Hexagonal Sc3ZnAl3Ge2 from first principles

The starting structure is a calculated one from the Alexandria database (agm002196018).

How was it computed?
Our DFT code relaxed the cell in r2SCAN, with our DFT code's soft PAW datasets, plane waves to 500 eV, Gaussian smearing of 0.1 eV. A copy was also relaxed with PBEsol (our DFT code).

Computing times, on virtual CPUs of a shared AMD EPYC server
Method | k-points | One run
r2SCAN (our DFT code) | 5×5×8 | 31 s on 1 CPU
PBEsol (our DFT code) | 5×5×8 | 22 s on 1 CPU
TASK (VASP) | 5×5×8 | not given
LAK (VASP) | 5×5×8 | not given
HSE06 (our DFT code) | 5×5×8 | 2.8 min on 4 CPUs
One run is the wall time to compute the 9-atom cell from scratch, at fixed geometry with those k-points, plus any analysis of its bands, orbitals and charges, which differs between methods.

The resistivity is only the part that phonons cause in a perfect, ordered crystal, by the Boltzmann equation with harmonic phonons and no thermal expansion. In tests, half of 74 compounds measured 1.1 to 2 times r2SCAN's value, or 1.2 to 2.1 times PBEsol's, in part from their defects. A quarter measured more, carbides often several times as much, and a few about a third less than was computed. The mean over directions is the inverse of the mean conductivity, and is near a polycrystal's value.

Where are the atoms?
The crystal is hexagonal (P-62m). Its primitive cell in extended XYZ format, in Å:
9
Lattice="6.8077 0 0 -3.4038 5.8956 0 0 0 3.9372" pbc="T T T"
Al -0.834 1.445 1.969
Al 1.669 0 1.969
Al 2.569 4.45 1.969
Sc -2.043 3.539 0
Sc 4.087 0 0
Sc 1.36 2.356 0
Zn 0 0 0
Ge 3.404 1.965 1.969
Ge 0 3.93 1.969

What does the calculation predict?
Property | Method and value
Formation energy (eV/atom) | r2SCAN gives −0.633, PBEsol gives −0.617
Volume per atom (Å³) | r2SCAN gives 17.56, PBEsol gives 17.26
Resistivity from phonons at 300 K (mean over directions), in μΩ cm | r2SCAN gives 42.3, PBEsol gives 42.6
Bulk modulus (GPa) | PBEsol gives 95

It has no band gap in r2SCAN, and the states at the Fermi level are mainly Sc d. It has none in HSE06 either.

What is known of its stability?
At 0 K, r2SCAN finds no imaginary vibration in a supercell of 108 atoms, though the machine-learned potential PET-OMAD-S finds it unstable, with imaginary vibration in a supercell of 72 atoms (down to 98i cm⁻¹).